Relaxed structures: LiIrSn4

In LiIrSn4, one Li atom in 4 was replaced by Cu, Ag or Au. All runs used one cell of 24 atoms, in which the atoms and the lattice relaxed.

LiIrSn4 (Fmmm), relaxed in r2SCAN:
{"group": "Fmmm", "cell": {"a": 9.357, "b": 9.363, "c": 11.412}, "sites": [["Ir", "8f", 0.25, 0.25, 0.25], ["Li", "8e", 0.25, 0.25, 0], ["Sn", "16m", 0, 0.1578, 0.1349], ["Sn", "16n", 0.158, 0, 0.365]]}

LiIrSn4 (Fmmm), relaxed in PBEsol:
{"group": "Fmmm", "cell": {"a": 9.295, "b": 9.3, "c": 11.358}, "sites": [["Ir", "8f", 0.25, 0.25, 0.25], ["Li", "8e", 0.25, 0.25, 0], ["Sn", "16m", 0, 0.1583, 0.1346], ["Sn", "16n", 0.1583, 0, 0.3653]]}

Cu substituting for Li in LiIrSn4 (Fmmm), 1 in 4, relaxed in r2SCAN:
{"group": "C2/m", "cell": {"a": 9.363, "b": 11.345, "c": 9.356, "beta": 90.01}, "sites": [["Cu", "2a", 0, 0, 0], ["Ir", "4g", 0, 0.2459, 0], ["Ir", "4h", 0, 0.2501, 0.5], ["Li", "2b", 0, 0.5, 0], ["Li", "2c", 0, 0, 0.5], ["Li", "2d", 0, 0.5, 0.5], ["Sn", "8j", 0.0917, 0.3639, 0.249], ["Sn", "8j", 0.0927, 0.1325, 0.7507], ["Sn", "8j", 0.2499, 0.3664, 0.9083], ["Sn", "8j", 0.2499, 0.1349, 0.4075]]}

Cu substituting for Li in LiIrSn4 (Fmmm), 1 in 4, relaxed in PBEsol:
{"group": "C2/m", "cell": {"a": 9.302, "b": 11.296, "c": 9.296, "beta": 90.01}, "sites": [["Cu", "2a", 0, 0, 0], ["Ir", "4g", 0, 0.2451, 0], ["Ir", "4h", 0, 0.2501, 0.5], ["Li", "2b", 0, 0.5, 0], ["Li", "2c", 0, 0, 0.5], ["Li", "2d", 0, 0.5, 0.5], ["Sn", "8j", 0.0912, 0.3642, 0.2489], ["Sn", "8j", 0.0924, 0.1322, 0.7504], ["Sn", "8j", 0.2495, 0.3666, 0.9086], ["Sn", "8j", 0.2499, 0.1346, 0.408]]}

Ag substituting for Li in LiIrSn4 (Fmmm), 1 in 4, relaxed in r2SCAN:
{"group": "C2/m", "cell": {"a": 9.398, "b": 11.448, "c": 9.393, "beta": 90.01}, "sites": [["Ag", "2a", 0, 0, 0], ["Ir", "4g", 0, 0.2525, 0], ["Ir", "4h", 0, 0.2522, 0.5], ["Li", "2b", 0, 0.5, 0], ["Li", "2c", 0, 0, 0.5], ["Li", "2d", 0, 0.5, 0.5], ["Sn", "8j", 0.0923, 0.365, 0.2496], ["Sn", "8j", 0.0932, 0.136, 0.7473], ["Sn", "8j", 0.2478, 0.3638, 0.906], ["Sn", "8j", 0.2491, 0.1349, 0.4087]]}

Ag substituting for Li in LiIrSn4 (Fmmm), 1 in 4, relaxed in PBEsol:
{"group": "C2/m", "cell": {"a": 9.332, "b": 11.398, "c": 9.329, "beta": 90.01}, "sites": [["Ag", "2a", 0, 0, 0], ["Ir", "4g", 0, 0.2514, 0], ["Ir", "4h", 0, 0.2523, 0.5], ["Li", "2b", 0, 0.5, 0], ["Li", "2c", 0, 0, 0.5], ["Li", "2d", 0, 0.5, 0.5], ["Sn", "8j", 0.0916, 0.3652, 0.2494], ["Sn", "8j", 0.0928, 0.1355, 0.7473], ["Sn", "8j", 0.2478, 0.3641, 0.9064], ["Sn", "8j", 0.249, 0.1345, 0.4093]]}

Au substituting for Li in LiIrSn4 (Fmmm), 1 in 4, relaxed in r2SCAN:
{"group": "C2/m", "cell": {"a": 9.404, "b": 11.435, "c": 9.401, "beta": 90.02}, "sites": [["Au", "2a", 0, 0, 0], ["Ir", "4g", 0, 0.2508, 0], ["Ir", "4h", 0, 0.2528, 0.5], ["Li", "2b", 0, 0.5, 0], ["Li", "2c", 0, 0, 0.5], ["Li", "2d", 0, 0.5, 0.5], ["Sn", "8j", 0.092, 0.3644, 0.249], ["Sn", "8j", 0.0936, 0.1351, 0.747], ["Sn", "8j", 0.2472, 0.364, 0.9056], ["Sn", "8j", 0.2488, 0.1348, 0.409]]}

Au substituting for Li in LiIrSn4 (Fmmm), 1 in 4, relaxed in PBEsol:
{"group": "C2/m", "cell": {"a": 9.344, "b": 11.383, "c": 9.343, "beta": 90.02}, "sites": [["Au", "2a", 0, 0, 0], ["Ir", "4g", 0, 0.25, 0], ["Ir", "4h", 0, 0.2529, 0.5], ["Li", "2b", 0, 0.5, 0], ["Li", "2c", 0, 0, 0.5], ["Li", "2d", 0, 0.5, 0.5], ["Sn", "8j", 0.0914, 0.3646, 0.2489], ["Sn", "8j", 0.0933, 0.1351, 0.7469], ["Sn", "8j", 0.2472, 0.364, 0.9058], ["Sn", "8j", 0.2486, 0.1346, 0.4095]]}
